Relaxed structures: HfWO5

Biaxial strain was applied to HfWO5 in the (100) plane. Positive strain is tensile. Indices refer to the conventional cell of the ordered crystal (Pm). The atoms and the rest of the lattice relaxed, so that the only stress is the imposed one.

HfWO5 (Pm), relaxed in PBE (VASP):
{"group": "Pm", "cell": {"a": 3.915, "b": 3.825, "c": 6.658, "beta": 99.53}, "sites": [["Hf", "1a", 0.3109, 0, 0.2114], ["O", "1a", 0.1971, 0, 0.8363], ["O", "1a", 0.5928, 0, 0.5136], ["O", "1a", 0.759, 0, 0.0922], ["O", "1b", 0.2382, 0.5, 0.2633], ["O", "1b", 0.6861, 0.5, 0.7965], ["W", "1a", 0.7159, 0, 0.7867]]}

HfWO5 (Pm), +1% biaxial strain in the (100) plane, relaxed in PBE (VASP):
{"group": "Pm", "cell": {"a": 3.902, "b": 3.863, "c": 6.725, "beta": 100.48}, "sites": [["Hf", "1a", 0.3171, 0, 0.211], ["O", "1a", 0.1932, 0, 0.837], ["O", "1a", 0.5814, 0, 0.517], ["O", "1a", 0.7639, 0, 0.0928], ["O", "1b", 0.2539, 0.5, 0.2566], ["O", "1b", 0.6831, 0.5, 0.7974], ["W", "1a", 0.7074, 0, 0.7883]]}

HfWO5 (Pm), +2% biaxial strain in the (100) plane, relaxed in PBE (VASP):
{"group": "Pm", "cell": {"a": 3.89, "b": 3.902, "c": 6.793, "beta": 101.57}, "sites": [["Hf", "1a", 0.324, 0, 0.2104], ["O", "1a", 0.1887, 0, 0.8379], ["O", "1a", 0.5681, 0, 0.52], ["O", "1a", 0.7698, 0, 0.0935], ["O", "1b", 0.273, 0.5, 0.2501], ["O", "1b", 0.6785, 0.5, 0.7983], ["W", "1a", 0.6979, 0, 0.7898]]}

HfWO5 (Pm), +3% biaxial strain in the (100) plane, relaxed in PBE (VASP):
{"group": "Pm", "cell": {"a": 3.877, "b": 3.94, "c": 6.861, "beta": 102.89}, "sites": [["Hf", "1a", 0.3324, 0, 0.2096], ["O", "1a", 0.1832, 0, 0.8388], ["O", "1a", 0.5515, 0, 0.5225], ["O", "1a", 0.7776, 0, 0.0947], ["O", "1b", 0.2986, 0.5, 0.244], ["O", "1b", 0.6719, 0.5, 0.7992], ["W", "1a", 0.6848, 0, 0.7911]]}

HfWO5 (Pm), +3% biaxial strain in the (100) plane, other dimensions held, relaxed in PBE (VASP):
{"group": "Pm", "cell": {"a": 3.918, "b": 3.94, "c": 6.858, "beta": 99.8}, "sites": [["Hf", "1a", 0.3189, 0, 0.2138], ["O", "1a", 0.1888, 0, 0.8356], ["O", "1a", 0.572, 0, 0.5225], ["O", "1a", 0.7619, 0, 0.0915], ["O", "1b", 0.268, 0.5, 0.2498], ["O", "1b", 0.6862, 0.5, 0.7977], ["W", "1a", 0.7042, 0, 0.7891]]}
